Relaxed structures: PdCd3

In PdCd3, one Pd atom in 8 was replaced by Co, Cu or Pt. All runs used one cell of 32 atoms, in which the atoms and the lattice relaxed.

Co substituting for Pd in PdCd3 (Pm-3m), 1 in 8, relaxed in PBEsol (VASP):
{"group": "Pm-3m", "cell": {"a": 8.318}, "sites": [["Cd", "12i", 0, 0.247, 0.247], ["Cd", "12j", 0.2495, 0.2495, 0.5], ["Co", "1a", 0, 0, 0], ["Pd", "1b", 0.5, 0.5, 0.5], ["Pd", "3c", 0, 0.5, 0.5], ["Pd", "3d", 0, 0, 0.5]]}

Cu substituting for Pd in PdCd3 (Pm-3m), 1 in 8, relaxed in PBEsol (VASP):
{"group": "Pm-3m", "cell": {"a": 8.335}, "sites": [["Cd", "12i", 0, 0.2493, 0.2493], ["Cd", "12j", 0.2497, 0.2497, 0.5], ["Cu", "1a", 0, 0, 0], ["Pd", "1b", 0.5, 0.5, 0.5], ["Pd", "3c", 0, 0.5, 0.5], ["Pd", "3d", 0, 0, 0.5]]}
